Relaxed structures: Nb4C3

In Nb4C3, every Nb atom was replaced by Zr, Ta or W. Each began in the structure of Nb4C3, and the atoms and the lattice relaxed within its symmetry.

Zr4C3 (R-3m), relaxed in PBEsol (VASP):
{"group": "R-3m", "cell": {"a": 3.322, "c": 32.034}, "sites": [["C", "3a", 0, 0, 0], ["C", "6c", 0, 0, 0.2476], ["Zr", "6c", 0, 0, 0.1217], ["Zr", "6c", 0, 0, 0.3737]]}

Ta4C3 (R-3m), unstable to distortion according to a learned potential, relaxed in PBEsol (VASP):
{"group": "R-3m", "cell": {"a": 3.111, "c": 30.44}, "sites": [["C", "3a", 0, 0, 0], ["C", "6c", 0, 0, 0.2478], ["Ta", "6c", 0, 0, 0.125], ["Ta", "6c", 0, 0, 0.3772]]}

W4C3 (R-3m), held on the lattice of Nb4C3, relaxed in PBEsol (VASP):
{"group": "R-3m", "cell": {"a": 3.121, "c": 30.415}, "sites": [["C", "3a", 0, 0, 0], ["C", "6c", 0, 0, 0.2458], ["W", "6c", 0, 0, 0.125], ["W", "6c", 0, 0, 0.3771]]}
